Relaxed structures: Ca2SnS4

One point defect at a time was put into Ca2SnS4: Sn-on-Ca antisite (5-fold site); Sn vacancy; S interstitial. The perfect cell has 28 atoms. Its lattice was held, and the atoms relaxed.

Ca2SnS4 (Ama2), relaxed in r2SCAN+rVV10:
{"group": "Ama2", "cell": {"a": 9.667, "b": 10.033, "c": 6.985}, "sites": [["Ca", "4a", 0, 0, 0.9984], ["Ca", "4b", 0.25, 0.1918, 0.4599], ["S", "4b", 0.25, 0.0641, 0.8046], ["S", "4b", 0.25, 0.4449, 0.7324], ["S", "8c", 0.052, 0.2664, 0.1757], ["Sn", "4b", 0.25, 0.2764, 0.9718]]}

A neutral Sn-on-Ca antisite (5-fold site) in Ca2SnS4 (Ama2), 28-atom cell, relaxed in HSE06:
28
Lattice="0 0 7.0016 9.7398 0 0 0 10.1681 0" pbc="T T T"
S 0.533 2.633 1.145
S 4.337 2.633 1.145
S 5.4 7.524 1.222
S 9.209 7.524 1.222
S 7.305 0.608 1.632
S 2.435 9.613 1.695
S 7.305 4.435 2.151
S 2.435 5.776 2.172
Sn 2.435 1.835 3.029
Ca 7.305 8.245 3.197
Sn 7.305 2.305 3.297
Sn 2.435 7.884 3.353
Ca 0.032 5.056 3.578
Ca 4.838 5.056 3.578
S 5.414 2.415 4.743
S 9.196 2.415 4.743
S 0.522 7.759 4.757
S 4.348 7.759 4.757
S 7.305 5.686 5.145
S 2.435 4.61 5.248
S 2.435 0.575 5.646
S 7.305 9.511 5.616
Sn 2.435 2.748 6.69
Ca 7.305 3.177 6.714
Ca 2.435 7.015 6.749
Sn 7.305 7.394 6.795
Ca 4.894 10.165 6.964
Ca 9.716 10.165 6.964

A neutral Sn-on-Ca antisite (5-fold site) in Ca2SnS4 (Ama2), 28-atom cell, relaxed in PBEsol:
28
Lattice="0 0 6.9133 9.6421 0 0 0 9.9381 0" pbc="T T T"
S 0.464 2.641 1.172
S 4.357 2.641 1.172
S 5.305 7.3 1.235
S 9.158 7.3 1.235
S 7.232 0.539 1.558
S 2.411 9.452 1.619
S 7.232 4.351 2.113
S 2.411 5.617 2.121
Sn 2.411 1.872 3.098
Ca 7.232 7.997 3.178
Sn 7.232 2.204 3.265
Sn 2.411 7.741 3.307
Ca 0.03 4.934 3.466
Ca 4.791 4.934 3.466
S 5.314 2.314 4.701
S 9.149 2.314 4.701
S 0.478 7.616 4.71
S 4.343 7.616 4.71
S 7.232 5.513 5.015
S 2.411 4.525 5.111
S 7.232 9.315 5.546
S 2.411 0.565 5.579
Ca 7.232 3.063 6.632
Sn 2.411 2.746 6.673
Ca 2.411 6.9 6.658
Sn 7.232 7.18 6.724
Ca 4.843 0.001 6.873
Ca 9.62 0.001 6.873

A neutral Sn-on-Ca antisite (5-fold site) in Ca2SnS4 (Ama2), 28-atom cell, relaxed in r2SCAN:
28
Lattice="0 0 7.0011 9.7372 0 0 0 10.1323 0" pbc="T T T"
S 0.516 2.648 1.154
S 4.353 2.648 1.154
S 5.387 7.477 1.225
S 9.219 7.477 1.225
S 7.303 0.583 1.63
S 2.434 9.597 1.686
S 7.303 4.416 2.152
S 2.434 5.752 2.163
Sn 2.434 1.835 3.047
Ca 7.303 8.191 3.204
Sn 7.303 2.279 3.303
Sn 2.434 7.864 3.352
Ca 0.036 5.029 3.556
Ca 4.833 5.029 3.556
S 5.405 2.386 4.751
S 9.201 2.386 4.751
S 0.511 7.752 4.754
S 4.358 7.752 4.754
S 7.303 5.647 5.138
S 2.434 4.619 5.252
S 2.434 0.587 5.643
S 7.303 9.474 5.613
Sn 2.434 2.764 6.708
Ca 7.303 3.156 6.719
Ca 2.434 7.015 6.752
Sn 7.303 7.352 6.8
Ca 4.897 0.003 6.95
Ca 9.709 0.003 6.95

A neutral Sn-on-Ca antisite (5-fold site) in Ca2SnS4 (Ama2), 28-atom cell, relaxed in r2SCAN+rVV10:
28
Lattice="0 0 6.9846 9.6675 0 0 0 10.0334 0" pbc="T T T"
S 0.485 2.654 1.155
S 4.349 2.654 1.155
S 5.33 7.377 1.219
S 9.171 7.377 1.219
S 7.251 0.549 1.623
S 2.417 9.535 1.686
S 7.251 4.377 2.144
S 2.417 5.687 2.148
Sn 2.417 1.848 3.088
Ca 7.251 8.083 3.204
Sn 7.251 2.239 3.295
Sn 2.417 7.796 3.341
Ca 0.038 4.972 3.529
Ca 4.796 4.972 3.529
S 5.347 2.334 4.734
S 9.154 2.334 4.734
S 0.49 7.698 4.734
S 4.344 7.698 4.734
S 7.251 5.568 5.12
S 2.417 4.591 5.234
S 2.417 0.588 5.628
S 7.251 9.385 5.598
Sn 2.417 2.761 6.718
Ca 7.251 3.107 6.707
Ca 2.417 6.973 6.737
Sn 7.251 7.264 6.786
Ca 4.862 0.006 6.937
Ca 9.639 0.006 6.937

A neutral Sn vacancy in Ca2SnS4 (Ama2), 28-atom cell, relaxed in HSE06:
27
Lattice="0 0 7.0016 9.7398 0 0 0 10.1681 0" pbc="T T T"
Sn 7.287 7.148 0.049
Ca 2.369 7.204 0.475
S 4.343 2.951 0.712
S 0.664 2.946 0.838
S 2.452 9.689 1.289
S 7.352 0.528 1.506
S 5.382 7.286 1.535
S 9.22 7.271 1.506
S 7.319 4.32 2.14
Ca 2.615 1.855 2.693
Sn 7.318 2.174 3.209
Ca 7.338 8.384 3.223
Ca 5.004 5.062 3.647
Ca 9.58 5.018 3.72
S 2.392 7.771 3.939
S 2.43 4.255 4.331
S 5.351 2.202 4.519
S 9.075 2.298 4.779
S 2.368 0.648 5.139
S 0.74 7.412 5.146
S 4.035 7.416 5.164
S 7.257 5.528 5.312
S 7.284 9.212 5.791
Sn 2.437 2.773 6.239
Ca 7.109 3.005 6.693
Ca 4.629 10.121 6.652
Ca 0.158 0.09 6.81

A neutral Sn vacancy in Ca2SnS4 (Ama2), 28-atom cell, relaxed in PBEsol:
27
Lattice="0 0 6.9133 9.6421 0 0 0 9.9381 0" pbc="T T T"
Ca 2.387 6.97 0.337
S 0.553 2.896 0.914
S 4.296 2.912 0.865
S 2.411 9.412 1.343
S 9.173 7.147 1.441
S 5.265 7.151 1.441
S 7.225 0.47 1.454
S 7.224 4.272 2.077
Ca 2.469 1.807 2.764
Sn 7.223 2.11 3.18
Ca 7.223 8.06 3.209
Ca 4.891 4.933 3.523
Ca 9.541 4.918 3.544
S 2.385 7.674 3.819
S 2.398 4.217 4.393
S 5.29 2.19 4.564
S 9.083 2.222 4.652
S 0.701 7.297 5.032
S 4.075 7.302 5.026
S 7.206 5.43 5.081
S 2.381 0.567 5.17
S 7.221 9.082 5.676
Sn 2.4 2.698 6.279
Ca 7.148 2.933 6.588
Ca 4.648 9.887 6.713
Ca 0.135 9.925 6.758
Sn 7.219 6.98 6.903

A neutral Sn vacancy in Ca2SnS4 (Ama2), 28-atom cell, relaxed in r2SCAN:
27
Lattice="0 0 7.0011 9.7372 0 0 0 10.1323 0" pbc="T T T"
Sn 7.287 7.113 0.033
Ca 2.386 7.15 0.454
S 4.343 2.967 0.755
S 0.638 2.96 0.872
S 2.451 9.639 1.314
S 7.334 0.517 1.494
S 5.359 7.265 1.511
S 9.229 7.257 1.497
S 7.311 4.313 2.127
Ca 2.595 1.848 2.727
Sn 7.311 2.163 3.209
Ca 7.315 8.334 3.221
Ca 4.984 5.044 3.617
Ca 9.595 5.007 3.673
S 2.393 7.759 3.923
S 2.428 4.257 4.362
S 5.346 2.187 4.532
S 9.096 2.274 4.755
S 0.731 7.402 5.141
S 4.061 7.412 5.14
S 2.374 0.642 5.176
S 7.26 5.504 5.276
S 7.286 9.188 5.774
Sn 2.431 2.775 6.278
Ca 7.133 2.989 6.686
Ca 4.647 10.079 6.685
Ca 0.152 0.05 6.816

A neutral Sn vacancy in Ca2SnS4 (Ama2), 28-atom cell, relaxed in r2SCAN+rVV10:
27
Lattice="0 0 6.9846 9.6675 0 0 0 10.0334 0" pbc="T T T"
Sn 7.235 7.04 0.012
Ca 2.377 7.043 0.408
S 4.307 2.971 0.816
S 0.589 2.975 0.892
S 2.417 9.532 1.337
S 7.259 0.49 1.493
S 5.298 7.199 1.477
S 9.181 7.192 1.468
S 7.25 4.282 2.108
Ca 2.515 1.83 2.765
Sn 7.248 2.135 3.203
Ca 7.256 8.192 3.233
Ca 4.925 4.986 3.575
Ca 9.551 4.961 3.605
S 2.387 7.704 3.885
S 2.408 4.24 4.406
S 5.308 2.172 4.558
S 9.077 2.226 4.696
S 0.712 7.357 5.097
S 4.059 7.358 5.103
S 2.375 0.624 5.21
S 7.22 5.459 5.213
S 7.235 9.121 5.748
Sn 2.41 2.754 6.312
Ca 7.139 2.957 6.66
Ca 4.64 9.979 6.735
Ca 0.14 0.007 6.806

A neutral S interstitial in Ca2SnS4 (Ama2), 28-atom cell, relaxed in HSE06:
29
Lattice="0 0 7.0016 9.7398 0 0 0 10.1681 0" pbc="T T T"
S 5.315 7.311 1.01
S 4.559 3.271 1.117
S 7.322 0.795 1.4
S 0.752 2.446 1.39
S 8.951 7.749 1.54
S 2.285 9.167 1.627
S 3.954 0.129 2.053
S 7.525 4.475 2.169
S 2.266 5.58 2.269
Ca 6.577 8.75 2.945
Sn 7.416 2.332 3.24
Ca 5.002 5.14 3.301
Ca 2.736 2.227 3.359
Sn 2.313 7.635 3.486
Ca 9.693 5.069 3.87
S 5.445 2.313 4.609
S 4.424 7.708 4.6
S 9.168 2.349 4.849
S 2.487 4.404 5.2
S 0.725 7.591 5.219
S 7.297 5.532 5.261
S 7.452 9.341 5.489
S 2.507 0.674 5.671
Ca 5.02 10.102 6.504
Ca 7.121 3.193 6.753
Ca 2.874 6.682 6.816
Sn 7.404 7.304 6.806
Ca 0.006 0.02 6.935
Sn 2.569 2.747 6.919

A neutral S interstitial in Ca2SnS4 (Ama2), 28-atom cell, relaxed in PBEsol:
29
Lattice="0 0 6.9133 9.6421 0 0 0 9.9381 0" pbc="T T T"
S 5.245 7.185 1.037
S 4.587 3.247 1.073
S 7.26 0.711 1.318
S 0.641 2.46 1.293
S 8.925 7.519 1.604
S 2.254 9.005 1.592
S 3.903 0.229 2.059
S 7.391 4.414 2.107
S 2.268 5.413 2.232
Ca 6.541 8.531 2.959
Sn 7.332 2.251 3.171
Ca 2.477 2.165 3.344
Ca 4.901 4.968 3.332
Sn 2.284 7.483 3.469
Ca 9.567 5.015 3.725
S 5.373 2.224 4.57
S 4.41 7.554 4.581
S 9.17 2.282 4.712
S 2.465 4.331 5.088
S 7.211 5.4 5.131
S 0.684 7.418 5.212
S 7.414 9.162 5.447
S 2.488 0.588 5.604
Ca 4.988 9.865 6.467
Ca 7.142 3.083 6.627
Ca 2.863 6.532 6.739
Sn 2.573 2.687 6.838
Sn 7.353 7.107 6.764
Ca 0.038 9.933 6.844

A neutral S interstitial in Ca2SnS4 (Ama2), 28-atom cell, relaxed in r2SCAN:
29
Lattice="0 0 7.0011 9.7372 0 0 0 10.1323 0" pbc="T T T"
S 5.313 7.281 1.026
S 4.566 3.282 1.101
S 7.321 0.778 1.381
S 0.731 2.451 1.366
S 8.957 7.711 1.58
S 2.277 9.155 1.63
S 3.957 0.151 2.057
S 7.52 4.465 2.158
S 2.26 5.563 2.268
Ca 6.561 8.731 2.959
Sn 7.42 2.315 3.231
Ca 4.994 5.118 3.306
Ca 2.695 2.224 3.356
Sn 2.301 7.621 3.499
Ca 9.68 5.071 3.852
S 5.444 2.288 4.605
S 4.424 7.689 4.611
S 9.192 2.33 4.829
S 2.489 4.396 5.188
S 0.717 7.567 5.246
S 7.29 5.507 5.261
S 7.46 9.303 5.494
S 2.511 0.654 5.659
Ca 5.023 10.056 6.507
Ca 7.138 3.167 6.744
Ca 2.883 6.653 6.821
Sn 7.414 7.266 6.829
Ca 0.016 0.011 6.923
Sn 2.573 2.735 6.911

A neutral S interstitial in Ca2SnS4 (Ama2), 28-atom cell, relaxed in r2SCAN+rVV10:
29
Lattice="0 0 6.9846 9.6675 0 0 0 10.0334 0" pbc="T T T"
S 5.265 7.233 1.035
S 4.566 3.268 1.072
S 0.673 2.477 1.291
S 7.279 0.742 1.366
S 8.919 7.603 1.604
S 2.242 9.095 1.649
S 3.916 0.195 2.083
S 7.443 4.436 2.14
S 2.247 5.5 2.256
Ca 6.53 8.629 2.98
Sn 7.366 2.284 3.207
Ca 4.931 5.028 3.342
Ca 2.533 2.191 3.359
Sn 2.29 7.552 3.501
Ca 9.593 5.059 3.806
S 5.41 2.25 4.599
S 4.405 7.617 4.616
S 9.185 2.289 4.754
S 2.476 4.365 5.16
S 7.231 5.446 5.245
S 0.697 7.501 5.24
S 7.424 9.217 5.492
S 2.504 0.619 5.652
Ca 5.004 9.966 6.53
Ca 7.157 3.111 6.715
Ca 2.857 6.596 6.809
Sn 7.367 7.183 6.833
Sn 2.574 2.71 6.886
Ca 0.034 10.029 6.904
